Relaxed structures: Hf3TiC2N2

One point defect at a time was put into Hf3TiC2N2: C vacancy (next to 6 Hf); Hf vacancy (site 4 of 4). The perfect cell has 48 atoms. Its lattice was held, and the atoms relaxed.

Hf3TiC2N2 (C2/m), relaxed in r2SCAN:
{"group": "C2/m", "cell": {"a": 5.541, "b": 3.199, "c": 20.903, "beta": 95.07}, "sites": [["C", "4i", 0.0654, 0, 0.1965], ["C", "4i", 0.1884, 0.5, 0.0653], ["Hf", "2a", 0, 0, 0], ["Hf", "2d", 0, 0.5, 0.5], ["Hf", "4i", 0.1237, 0.5, 0.8708], ["Hf", "4i", 0.1247, 0, 0.3739], ["N", "4i", 0.062, 0.5, 0.6859], ["N", "4i", 0.1879, 0, 0.5634], ["Ti", "4i", 0.2497, 0, 0.7487]]}

Hf3TiC2N2 (C2/m), relaxed in PBEsol:
{"group": "C2/m", "cell": {"a": 5.504, "b": 3.178, "c": 20.758, "beta": 95.07}, "sites": [["C", "4i", 0.0654, 0, 0.1964], ["C", "4i", 0.1884, 0.5, 0.0653], ["Hf", "2a", 0, 0, 0], ["Hf", "2d", 0, 0.5, 0.5], ["Hf", "4i", 0.1236, 0.5, 0.8704], ["Hf", "4i", 0.1246, 0, 0.3738], ["N", "4i", 0.0624, 0.5, 0.6869], ["N", "4i", 0.1879, 0, 0.5634], ["Ti", "4i", 0.2495, 0, 0.7481]]}

A neutral C vacancy (next to 6 Hf) in Hf3TiC2N2 (C2/m), 48-atom cell, relaxed in r2SCAN:
47
Lattice="0 -5.5406 0 -4.7983 -2.7703 0 1.5994 -0.9234 -20.8212" pbc="T T T"
C 0 -5.541 -19.464
C -1.599 -2.77 -19.464
Hf -3.199 -7.455 -18.059
Hf -1.541 -4.584 -18.059
Hf -0.058 -1.814 -18.059
C -1.596 -6.466 -16.753
C -3.199 -3.69 -16.753
C -0.004 -3.696 -16.753
Ti -3.2 -5.54 -15.603
Ti 0 -5.54 -15.557
Ti -1.6 -2.77 -15.557
N -3.199 -7.386 -14.277
N -1.601 -4.618 -14.277
N 0.001 -1.848 -14.278
Hf -1.603 -6.462 -13.046
Hf -3.2 -3.699 -13.046
Hf 0.004 -3.691 -13.046
N -3.2 -5.54 -11.741
N 0 -5.541 -11.742
N -1.599 -2.77 -11.742
Hf -3.199 -7.385 -10.409
Hf -1.602 -4.618 -10.409
Hf 0.002 -1.848 -10.411
N -1.598 -6.465 -9.085
N -3.2 -3.693 -9.085
N -0.001 -3.693 -9.085
Hf -3.199 -5.54 -7.791
Hf 0 -5.542 -7.791
Hf -1.599 -2.77 -7.791
N -3.199 -7.386 -6.555
N -1.601 -4.618 -6.555
N 0.001 -1.848 -6.545
Ti -1.59 -6.469 -5.223
Ti -3.208 -3.701 -5.223
Ti 0.002 -3.683 -5.223
C -3.2 -5.54 -4.089
C 0 -5.543 -4.089
C -1.597 -2.769 -4.089
Hf -3.199 -7.387 -2.731
Hf -1.6 -4.617 -2.731
Hf 0 -1.847 -2.69
C -1.606 -6.46 -1.331
C -3.192 -3.69 -1.332
C 0 -3.701 -1.332
Hf -3.137 -5.576 -0.049
Hf 0 -5.469 -0.049
Hf -1.662 -2.806 -0.049

A neutral C vacancy (next to 6 Hf) in Hf3TiC2N2 (C2/m), 48-atom cell, relaxed in PBEsol:
47
Lattice="0 -5.504 0 -4.7666 -2.752 0 1.5889 -0.9173 -20.6767" pbc="T T T"
C 0 -5.504 -19.328
C -1.589 -2.752 -19.328
Hf -3.177 -7.4 -17.933
Hf -1.535 -4.556 -17.933
Hf -0.052 -1.804 -17.933
C -1.584 -6.424 -16.637
C -3.178 -3.664 -16.636
C -0.005 -3.672 -16.636
Ti -3.178 -5.504 -15.482
Ti 0 -5.504 -15.44
Ti -1.589 -2.752 -15.44
N -3.178 -7.337 -14.2
N -1.59 -4.588 -14.2
N 0.001 -1.835 -14.201
Hf -1.592 -6.419 -12.961
Hf -3.178 -3.673 -12.96
Hf 0.003 -3.667 -12.96
N -3.178 -5.504 -11.658
N 0 -5.504 -11.658
N -1.589 -2.751 -11.658
Hf -3.178 -7.337 -10.336
Hf -1.59 -4.587 -10.336
Hf 0.001 -1.835 -10.338
N -1.588 -6.422 -9.023
N -3.179 -3.67 -9.023
N 0 -3.668 -9.023
Hf -3.178 -5.504 -7.731
Hf 0 -5.505 -7.732
Hf -1.588 -2.751 -7.732
N -3.178 -7.337 -6.485
N -1.59 -4.587 -6.485
N 0.001 -1.835 -6.478
Ti -1.583 -6.425 -5.199
Ti -3.184 -3.675 -5.199
Ti 0.002 -3.662 -5.199
C -3.178 -5.504 -4.06
C 0 -5.506 -4.06
C -1.588 -2.751 -4.06
Hf -3.178 -7.338 -2.715
Hf -1.589 -4.586 -2.715
Hf 0 -1.835 -2.679
C -1.597 -6.417 -1.325
C -3.169 -3.665 -1.325
C 0 -3.679 -1.325
Hf -3.122 -5.536 -0.045
Hf 0 -5.439 -0.046
Hf -1.646 -2.784 -0.046

A neutral Hf vacancy (site 4 of 4) in Hf3TiC2N2 (C2/m), 48-atom cell, relaxed in r2SCAN:
{"group": "C2/m", "cell": {"a": 5.541, "b": 9.597, "c": 20.903, "beta": 95.07}, "sites": [["C", "4i", 0.066, 0, 0.197], ["C", "4i", 0.1884, 0.5, 0.0655], ["C", "8j", 0.0654, 0.3336, 0.197], ["C", "8j", 0.1885, 0.1666, 0.0655], ["Hf", "2a", 0, 0, 0], ["Hf", "4g", 0, 0.3333, 0], ["Hf", "4h", 0, 0.1666, 0.5], ["Hf", "4i", 0.1236, 0.5, 0.8708], ["Hf", "4i", 0.1325, 0, 0.3755], ["Hf", "8j", 0.1216, 0.337, 0.3756], ["Hf", "8j", 0.1235, 0.1666, 0.8702], ["N", "4i", 0.0622, 0.5, 0.6861], ["N", "4i", 0.1724, 0, 0.5645], ["N", "8j", 0.0614, 0.1667, 0.6842], ["N", "8j", 0.1961, 0.3255, 0.5645], ["Ti", "4i", 0.2476, 0.5, 0.2521], ["Ti", "8j", 0.2481, 0.3348, 0.7479]]}

A neutral Hf vacancy (site 4 of 4) in Hf3TiC2N2 (C2/m), 48-atom cell, relaxed in PBEsol:
{"group": "C2/m", "cell": {"a": 5.504, "b": 9.533, "c": 20.758, "beta": 95.07}, "sites": [["C", "4i", 0.0659, 0, 0.1969], ["C", "4i", 0.1884, 0.5, 0.0655], ["C", "8j", 0.0654, 0.3335, 0.1969], ["C", "8j", 0.1885, 0.1666, 0.0655], ["Hf", "2a", 0, 0, 0], ["Hf", "4g", 0, 0.3333, 0], ["Hf", "4h", 0, 0.1666, 0.5], ["Hf", "4i", 0.1235, 0.5, 0.8703], ["Hf", "4i", 0.1328, 0, 0.3756], ["Hf", "8j", 0.1215, 0.3372, 0.3756], ["Hf", "8j", 0.1234, 0.1666, 0.8699], ["N", "4i", 0.0625, 0.5, 0.6871], ["N", "4i", 0.175, 0, 0.5644], ["N", "8j", 0.0617, 0.1667, 0.6852], ["N", "8j", 0.1947, 0.3269, 0.5644], ["Ti", "4i", 0.2482, 0.5, 0.2527], ["Ti", "8j", 0.248, 0.3346, 0.7473]]}
